Relaxed structures: LaYAl2O6

Biaxial strain was applied to LaYAl2O6 in the (001) plane. Positive strain is tensile. Indices refer to the conventional cell of the ordered crystal (Imm2). The atoms and the rest of the lattice relaxed, so that the only stress is the imposed one.

LaYAl2O6 (Imm2), +0.5% biaxial strain in the (001) plane, relaxed in PBE (VASP):
{"group": "Imm2", "cell": {"a": 5.367, "b": 7.59, "c": 5.344}, "sites": [["Al", "4d", 0, 0.2494, 0.5003], ["La", "2a", 0, 0, 0.997], ["O", "2a", 0, 0, 0.4378], ["O", "2b", 0, 0.5, 0.5881], ["O", "8e", 0.2409, 0.2911, 0.2398], ["Y", "2b", 0, 0.5, 0.0171]]}

LaYAl2O6 (Imm2), +1% biaxial strain in the (001) plane, relaxed in PBE (VASP):
{"group": "Imm2", "cell": {"a": 5.394, "b": 7.628, "c": 5.329}, "sites": [["Al", "4d", 0, 0.2494, 0.5003], ["La", "2a", 0, 0, 0.9962], ["O", "2a", 0, 0, 0.4377], ["O", "2b", 0, 0.5, 0.5886], ["O", "8e", 0.2407, 0.2915, 0.2397], ["Y", "2b", 0, 0.5, 0.0181]]}

LaYAl2O6 (Imm2), +1.5% biaxial strain in the (001) plane, relaxed in PBE (VASP):
{"group": "Imm2", "cell": {"a": 5.421, "b": 7.666, "c": 5.315}, "sites": [["Al", "4d", 0, 0.2493, 0.5003], ["La", "2a", 0, 0, 0.9954], ["O", "2a", 0, 0, 0.4376], ["O", "2b", 0, 0.5, 0.5892], ["O", "8e", 0.2405, 0.292, 0.2395], ["Y", "2b", 0, 0.5, 0.0192]]}

LaYAl2O6 (Imm2), +1.5% biaxial strain in the (001) plane, other dimensions held, relaxed in PBE (VASP):
{"group": "Imm2", "cell": {"a": 5.421, "b": 7.666, "c": 5.358}, "sites": [["Al", "4d", 0, 0.2493, 0.5003], ["La", "2a", 0, 0, 0.9959], ["O", "2a", 0, 0, 0.4361], ["O", "2b", 0, 0.5, 0.5901], ["O", "8e", 0.2407, 0.2925, 0.2396], ["Y", "2b", 0, 0.5, 0.0191]]}
